Crystal record: WMoTe4 (P21/m)

The starting structure is that of MoTe2 (P2_1/m), with 1/2 of the Mo replaced by W in one ordered arrangement.

Structure relaxed by PBE+D3(BJ) in the program GPAW.

Computing times, on virtual CPUs of a shared server
Method | k-points | One run
PBE+D3(BJ) (GPAW) | 5×10×3 | 3.9 min on 8 CPUs
One run is the wall time to compute the 12-atom cell from scratch, at fixed geometry with those k-points, plus any analysis of its bands, orbitals and charges, which differs between methods.

The density of states is a broadened average over interpolated bands, and can be 20% or more from the value at the Fermi level itself. A review of the runs doubts the density of states, as the average over energy may be far from the value at the Fermi level itself, and can even change the other way.

{"space_group": "P21/m (No. 11)", "abc_angstrom": [6.297, 3.472, 13.351], "angles": [90, 94.2, 90], "sites": [["Mo", "2e", 0.6805, 0.25, 0.4935], ["Te", "2e", 0.5902, 0.25, 0.1071], ["Te", "2e", 0.0984, 0.75, 0.1569], ["Te", "2e", 0.4435, 0.25, 0.6538], ["Te", "2e", 0.0537, 0.25, 0.3933], ["W", "2e", 0.1796, 0.25, 0.0086]]}

Formation energy (eV/atom): PBE+D3(BJ) gives −0.177
Volume per atom (Å³): PBE+D3(BJ) gives 24.26
Density of states within 0.4 eV of E_F (states/eV per atom): PBE+D3(BJ) gives 0.34

It has no band gap in PBE+D3(BJ), and the states at the Fermi level are mainly Mo d and Te p.